Relaxed structures: Na5Cl4Br

In Na5Cl4Br, one Na atom in 15 (site 3 of 3) was replaced by Li or K. All runs used one cell of 30 atoms, in which the atoms and the lattice relaxed.

Na5Cl4Br (C2/m), relaxed in r2SCAN (VASP):
{"group": "C2/m", "cell": {"a": 6.934, "b": 4.003, "c": 16.502, "beta": 98.07}, "sites": [["Br", "2d", 0, 0.5, 0.5], ["Cl", "4i", 0.0973, 0, 0.2935], ["Cl", "4i", 0.1993, 0.5, 0.0978], ["Na", "2a", 0, 0, 0], ["Na", "4i", 0.1014, 0.5, 0.8044], ["Na", "4i", 0.2042, 0, 0.6085]]}

Na5Cl4Br (started in C2/m), relaxed in PBEsol (GPAW) (doubtful: it relaxed to a cell whose proportions differ from the given one's by over 8%):
{"group": "R-3m", "cell": {"a": 4.001, "c": 49.014}, "sites": [["Br", "3b", 0, 0, 0.5], ["Cl", "6c", 0, 0, 0.0978], ["Cl", "6c", 0, 0, 0.3007], ["Na", "3a", 0, 0, 0], ["Na", "6c", 0, 0, 0.2029], ["Na", "6c", 0, 0, 0.3985]]}

Li substituting for Na (site 3 of 3) in Na5Cl4Br (C2/m), 1 in 15, relaxed in r2SCAN (VASP):
30
Lattice="-0.0006 6.8983 0.0004 -5.9744 -3.4486 0.0004 1.9899 -1.1489 16.2622" pbc="T T T"
Na -3.976 -0.014 0.02
Na -1.979 3.442 0.021
Na -5.959 3.45 0.02
Cl -1.989 -1.152 1.626
Cl -3.98 2.299 1.627
Cl 0.001 2.299 1.605
Na -3.992 -2.294 3.221
Na -2.002 1.143 3.223
Na 0 4.612 3.223
Cl -4.05 -0.04 4.838
Cl 0.001 0.078 4.838
Cl -1.918 3.407 4.835
Na -1.984 -1.163 6.369
Na -3.968 2.3 6.37
Li 0.001 2.299 6.378
Br -4.048 -2.262 8.062
Br -1.929 1.179 8.065
Br 0.006 4.531 8.065
Na -2.017 3.464 9.831
Na -3.971 0.01 9.863
Na -0.002 -0.015 9.863
Cl -2 -1.148 11.456
Cl -3.989 2.306 11.456
Cl -0.011 2.305 11.461
Na -4 -2.289 13.068
Na -1.997 1.165 13.066
Na -0.016 4.596 13.066
Cl -3.983 0.005 14.672
Cl -0.004 -0.003 14.672
Cl -1.993 3.45 14.673

Li substituting for Na (site 3 of 3) in Na5Cl4Br (C2/m), 1 in 15, relaxed in PBEsol (GPAW) (doubtful: it relaxed to a cell whose proportions differ from the given one's by over 8%):
30
Lattice="0.0001 6.8946 0 -5.9709 -3.4474 0 1.9902 -1.1491 16.238" pbc="T T T"
Na -3.982 -0.001 0.018
Na 0 0.002 0.018
Na -1.989 3.446 0.016
Cl -1.99 -1.149 1.632
Cl -3.98 2.298 1.632
Cl 0 2.298 1.604
Na -3.977 -2.3 3.228
Na -1.994 1.147 3.228
Na 0 4.601 3.228
Cl -4.062 -0.047 4.842
Cl 0 0.094 4.842
Cl -1.908 3.4 4.842
Na -1.99 -1.149 6.355
Na -3.981 2.298 6.355
Li -0.001 2.299 6.36
Br -4.05 -2.258 8.042
Br -1.921 1.189 8.042
Br 0 4.516 8.042
Na -3.965 0.009 9.831
Na 0 -0.018 9.831
Na -2.006 3.456 9.831
Cl -1.991 -1.149 11.435
Cl -3.98 2.299 11.435
Cl 0.001 2.298 11.444
Na -3.984 -2.296 13.046
Na -1.986 1.151 13.043
Na 0 4.592 13.043
Cl -3.979 0.004 14.65
Cl -0.003 -0.004 14.65
Cl -1.99 3.447 14.65

K substituting for Na (site 3 of 3) in Na5Cl4Br (C2/m), 1 in 15, relaxed in r2SCAN (VASP):
30
Lattice="0.0021 6.9994 0 -6.0606 -3.5015 0 2.0197 -1.1661 16.4853" pbc="T T T"
Cl -2.013 -1.172 1.538
Cl -4.032 2.328 1.538
Cl 0.008 2.329 1.576
Na -4.049 -2.33 3.133
Na -2.001 1.168 3.137
Na 0.009 4.649 3.137
Cl -0.003 -0.131 4.735
Cl -3.928 0.067 4.735
Cl -2.136 3.567 4.737
K -0.003 2.335 6.439
Na -2.036 -1.16 6.461
Na -4.053 2.342 6.461
Br -3.955 -2.383 8.362
Br -2.117 1.118 8.354
Br -0.006 4.775 8.354
Na -4.069 -0.008 10.12
Na -0.008 0.029 10.121
Na -1.99 3.482 10.121
Cl -2.023 -1.165 11.711
Cl -4.043 2.333 11.711
Cl -0.001 2.334 11.701
Na -4.024 -2.344 13.291
Na -2.033 1.167 13.291
Na -0.007 4.677 13.291
Cl -4.039 -0.011 14.868
Cl 0.009 0.004 14.869
Cl -2.015 3.497 14.873
Na -2.003 -1.167 16.447
Na -4.031 2.317 16.447
Na 0.008 2.329 16.445

K substituting for Na (site 3 of 3) in Na5Cl4Br (C2/m), 1 in 15, relaxed in PBEsol (GPAW) (doubtful: it relaxed to a cell whose proportions differ from the given one's by over 8%):
30
Lattice="0.0001 6.9868 0 -6.0507 -3.4935 0 2.0169 -1.1644 16.4707" pbc="T T T"
Cl -2.017 -1.164 1.55
Cl -4.034 2.329 1.55
Cl 0 2.329 1.587
Na -4.044 -2.323 3.147
Na -2.007 1.17 3.147
Na 0 4.647 3.147
Cl 0 -0.123 4.742
Cl -3.928 0.061 4.742
Cl -2.123 3.555 4.742
Na -2.017 -1.165 6.448
Na -4.034 2.329 6.448
K 0 2.329 6.439
Br -3.945 -2.38 8.336
Br -2.106 1.113 8.335
Br 0 4.761 8.335
Na -4.054 -0.012 10.096
Na 0 0.024 10.096
Na -1.996 3.481 10.096
Cl -2.016 -1.164 11.691
Cl -4.034 2.328 11.691
Cl -0.001 2.329 11.677
Na -4.028 -2.332 13.269
Na -2.023 1.161 13.273
Na 0 4.665 13.273
Cl -4.037 -0.007 14.86
Cl 0.004 0.006 14.86
Cl -2.018 3.494 14.86
Na -2.013 -1.162 16.444
Na -4.034 2.324 16.444
Na -0.004 2.331 16.445
